Relaxed structures: Cu2FeAlO4

Films of Cu2FeAlO4 with (10-10) faces were cut to different thicknesses. Each has the bulk's composition, and bare surfaces. The in-plane lattice was held at the bulk's, and all atoms relaxed.

The (10-10) surface of Cu2FeAlO4 (P-3m1), 4.9 Å film, spin-polarized, relaxed in r2SCAN:
16
Lattice="2.9235 0 0 0 11.4268 0 0 0 17.0683" pbc="T T F"
O 0 1.082 6.367
Cu 0 2.882 6.51
O 0 4.724 6.559
Fe 1.462 0.282 7.287
Al 1.462 5.448 7.361
O 0 10.379 7.944
O 0 6.667 7.978
Cu 0 8.551 8.088
Cu 1.462 2.876 8.98
O 1.462 1.048 9.124
O 1.462 4.759 9.09
Al 0 5.978 9.708
Fe 0 11.144 9.782
O 1.462 6.703 10.509
Cu 1.462 8.545 10.559
O 1.462 10.345 10.701

The (10-10) surface of Cu2FeAlO4 (P-3m1), 4.9 Å film, spin-polarized, relaxed in PBEsol (doubtful):
16
Lattice="2.8186 0 0 0 11.3535 0 0 0 17.0683" pbc="T T F"
O 0 0.99 6.498
O 0 4.608 6.553
Cu 0 2.776 6.652
Fe 1.409 0.083 7.323
Al 1.409 5.384 7.36
O 0 10.272 7.844
O 0 6.602 7.929
Cu 0 8.47 8.072
Cu 1.409 2.884 8.997
O 1.409 4.751 9.139
O 1.409 1.081 9.224
Al 0 5.97 9.708
Fe 0 11.27 9.745
Cu 1.409 8.577 10.416
O 1.409 6.746 10.515
O 1.409 10.364 10.571

The (10-10) surface of Cu2FeAlO4 (P-3m1), 7.3 Å film, spin-polarized, relaxed in r2SCAN:
24
Lattice="2.9235 0 0 0 11.4268 0 0 0 19.5093" pbc="T T F"
O 0 1.087 6.304
Cu 0 2.905 6.433
O 0 4.761 6.52
Fe 1.462 0.196 7.155
Al 1.462 5.501 7.328
O 0 10.379 7.916
O 0 6.654 8.041
Cu 0 8.544 8.107
O 1.462 1.078 8.929
Cu 1.462 2.885 8.99
O 1.462 4.739 9.006
Fe 0 0 9.755
Al 0 5.713 9.755
O 1.462 6.688 10.503
Cu 1.462 8.542 10.52
O 1.462 10.348 10.58
Cu 0 2.883 11.402
O 0 4.773 11.468
O 0 1.048 11.593
Al 1.462 5.926 12.181
Fe 1.462 11.231 12.354
O 0 6.665 12.989
Cu 0 8.521 13.076
O 0 10.34 13.205

The (10-10) surface of Cu2FeAlO4 (P-3m1), 7.3 Å film, spin-polarized, relaxed in PBEsol (doubtful):
24
Lattice="2.8186 0 0 0 11.3535 0 0 0 19.5093" pbc="T T F"
O 0 0.971 6.494
O 0 4.634 6.497
Cu 0 2.784 6.563
Fe 1.409 0.077 7.341
Al 1.409 5.424 7.306
O 0 6.59 7.982
O 0 10.321 8.063
Cu 0 8.467 8.163
O 1.409 4.689 9.015
O 1.409 1.06 9.09
Cu 1.409 2.848 9.067
Fe 0 0 9.755
Al 0 5.677 9.755
Cu 1.409 8.505 10.443
O 1.409 10.294 10.419
O 1.409 6.665 10.494
Cu 0 2.886 11.346
O 0 1.033 11.447
O 0 4.763 11.528
Al 1.409 5.929 12.203
Fe 1.409 11.276 12.169
Cu 0 8.57 12.946
O 0 6.719 13.012
O 0 10.382 13.016

The (10-10) surface of Cu2FeAlO4 (P-3m1), 9.8 Å film, spin-polarized, relaxed in r2SCAN:
32
Lattice="2.9235 0 0 0 11.4268 0 0 0 21.9503" pbc="T T F"
O 0 1.099 6.222
Cu 0 2.915 6.392
O 0 4.769 6.502
Fe 1.462 0.215 7.074
Al 1.462 5.492 7.322
O 0 10.36 7.821
O 0 6.654 8.04
Cu 0 8.535 8.059
O 1.462 1.047 8.855
Cu 1.462 2.865 8.936
O 1.462 4.733 8.991
Fe 0 11.312 9.643
Al 0 5.736 9.747
O 1.462 6.667 10.552
Cu 1.462 8.529 10.563
O 1.462 10.346 10.567
O 0 1.081 11.384
Cu 0 2.898 11.388
O 0 4.759 11.398
Al 1.462 5.69 12.203
Fe 1.462 0.115 12.307
O 0 6.694 12.959
Cu 0 8.562 13.015
O 0 10.38 13.095
Cu 1.462 2.892 13.891
O 1.462 4.773 13.911
O 1.462 1.066 14.13
Al 0 5.935 14.629
Fe 0 11.212 14.876
O 1.462 6.657 15.448
Cu 1.462 8.512 15.558
O 1.462 10.328 15.728

The (10-10) surface of Cu2FeAlO4 (P-3m1), 9.8 Å film, spin-polarized, relaxed in PBEsol (doubtful):
32
Lattice="2.8186 0 0 0 11.3535 0 0 0 21.9503" pbc="T T F"
O 0 0.955 6.549
O 0 4.625 6.484
Cu 0 2.771 6.593
Al 1.409 5.414 7.292
Fe 1.409 0.049 7.394
O 0 6.593 7.966
O 0 10.275 8.095
Cu 0 8.444 8.188
O 1.409 4.712 8.996
O 1.409 1.086 9.091
Cu 1.409 2.874 9.057
Fe 0 0.008 9.725
Al 0 5.715 9.739
O 1.409 6.658 10.547
Cu 1.409 8.531 10.544
O 1.409 10.368 10.554
O 0 0.985 11.397
Cu 0 2.823 11.406
O 0 4.696 11.403
Al 1.409 5.638 12.212
Fe 1.409 11.345 12.225
Cu 0 8.48 12.893
O 0 10.268 12.859
O 0 6.642 12.954
Cu 1.409 2.909 13.763
O 1.409 1.079 13.855
O 1.409 4.76 13.985
Fe 0 11.305 14.557
Al 0 5.939 14.658
Cu 1.409 8.583 15.357
O 1.409 10.399 15.402
O 1.409 6.728 15.466

The (10-10) surface of Cu2FeAlO4 (P-3m1), 12.2 Å film, spin-polarized, relaxed in r2SCAN:
40
Lattice="2.9235 0 0 0 11.4268 0 0 0 24.3913" pbc="T T F"
O 0 1.113 6.154
Cu 0 2.929 6.346
O 0 4.782 6.483
Fe 1.462 0.215 6.992
Al 1.462 5.503 7.306
O 0 10.365 7.738
O 0 6.659 8.029
Cu 0 8.541 8.011
O 1.462 1.054 8.773
Cu 1.462 2.87 8.891
O 1.462 4.736 8.972
Fe 0 11.338 9.563
Al 0 5.727 9.738
O 1.462 6.666 10.545
Cu 1.462 8.518 10.505
O 1.462 10.329 10.467
O 0 1.053 11.304
Cu 0 2.882 11.334
O 0 4.756 11.382
Fe 1.462 0 12.196
Al 1.462 5.713 12.196
O 0 6.67 13.01
Cu 0 8.545 13.057
O 0 10.374 13.088
O 1.462 4.761 13.846
O 1.462 1.098 13.924
Cu 1.462 2.909 13.886
Al 0 5.699 14.654
Fe 0 0.088 14.828
O 1.462 6.691 15.42
Cu 1.462 8.557 15.501
O 1.462 10.373 15.618
Cu 0 2.886 16.38
O 0 4.767 16.362
O 0 1.062 16.653
Al 1.462 5.924 17.085
Fe 1.462 11.212 17.399
O 0 6.645 17.909
Cu 0 8.498 18.046
O 0 10.313 18.237

The (10-10) surface of Cu2FeAlO4 (P-3m1), 12.2 Å film, spin-polarized, relaxed in PBEsol (doubtful):
40
Lattice="2.8186 0 0 0 11.3535 0 0 0 24.3913" pbc="T T F"
O 0 0.958 6.541
O 0 4.629 6.474
Cu 0 2.774 6.585
Al 1.409 5.417 7.283
Fe 1.409 0.051 7.385
O 0 6.596 7.959
O 0 10.277 8.089
Cu 0 8.447 8.177
O 1.409 4.712 8.984
O 1.409 1.074 9.09
Cu 1.409 2.868 9.051
Fe 0 0 9.729
Al 0 5.712 9.73
O 1.409 6.672 10.539
Cu 1.409 8.528 10.553
O 1.409 10.349 10.562
O 0 0.995 11.383
Cu 0 2.84 11.384
O 0 4.718 11.379
Fe 1.409 0 12.196
Al 1.409 5.677 12.196
O 0 6.636 13.012
Cu 0 8.513 13.008
O 0 10.359 13.009
O 1.409 1.005 13.83
Cu 1.409 2.826 13.838
O 1.409 4.682 13.853
Fe 0 0 14.662
Al 0 5.642 14.661
Cu 1.409 8.485 15.34
O 1.409 10.279 15.301
O 1.409 6.642 15.407
Cu 0 2.907 16.214
O 0 1.076 16.302
O 0 4.758 16.432
Fe 1.409 11.303 17.006
Al 1.409 5.937 17.108
Cu 0 8.579 17.807
O 0 6.725 17.917
O 0 10.396 17.851
